Crystal record: Sr4AuZn3 (Pmm2)

The starting structure is a calculated one from the Alexandria database (agm003554422).

Our DFT code relaxed the cell in r2SCAN, with our DFT code's soft PAW datasets, plane waves to 500 eV, Gaussian smearing of 0.1 eV. That geometry also served for the hybrid HISS+SOC (our DFT code). A copy was also relaxed with the hybrid HSE06 (our DFT code) and PBEsol (our DFT code).

Computing times, on virtual CPUs of a shared AMD EPYC server
Method | k-points | One run
r2SCAN (our DFT code) | 8×8×3 | 2.3 min on 1 CPU
r2SCAN (VASP) | 8×8×3 | not given
PBEsol (our DFT code) | 8×8×3 | 66 s on 1 CPU
HLE17 (VASP) | 8×8×3 | not given
r2SCAN+D4+SOC (our DFT code) | 8×8×3 | 3.1 min on 2 CPUs
HISS+SOC (our DFT code) | 7×7×3 | 6.3 min on 16 CPUs
HSE06 (our DFT code) | 7×7×3 | 1.8 min on 6 CPUs
One run is the wall time to compute the 8-atom cell from scratch, at fixed geometry with those k-points, plus any analysis of its bands, orbitals and charges, which differs between methods.

HSE06 tends to make a metal's bands too wide and its moments too large, so a GGA is often nearer to measurement. HISS+SOC tends to make a metal's bands too wide and its moments too large, so a GGA is often nearer to measurement. HISS is a doubly range-separated hybrid on PBE, with exact exchange only at middle range. The density of states is a broadened average over interpolated bands, and can be 20% or more from the value at the Fermi level itself. The k-mesh alone can make changes of about 3% in the density of states, so its trend here is hardly resolved.

Property | Method and value
Formation energy (eV/atom) | r2SCAN gives −0.361, HSE06 gives −0.311, PBEsol gives −0.317
Volume per atom (Å³) | r2SCAN gives 30.83, HSE06 gives 32.03, PBEsol gives 29.60
Bulk modulus (GPa) | PBEsol gives 30
Density of states at E_F (states/eV per atom) | r2SCAN gives 0.74, HSE06 gives 0.68, PBEsol gives 0.77, HISS+SOC gives 0.65
Shear modulus (GPa) | PBEsol gives 12
Debye temperature from elasticity (K) | PBEsol gives 167
Highest phonon at Γ (cm⁻¹) | PBEsol gives 159

It has no band gap in r2SCAN, and the states at the Fermi level are mainly Zn p and Sr d. It has none in HISS+SOC or HSE06 either.

At 0 K, PBEsol finds no imaginary vibration at the zone centre.

The crystal is orthorhombic (Pmm2). Its primitive cell in POSCAR format:
Sr4AuZn3
1.0
-4.579 0 0
0 -4.5741 0
0 0 11.7762
Zn Sr Au
3 4 1
Direct
0 0.5 0.5899
0.5 0 0.2009
0.5 0.5 0.0913
0 0 0.9994
0 0.5 0.291
0.5 0 0.509
0.5 0.5 0.7897
0 0 0.7098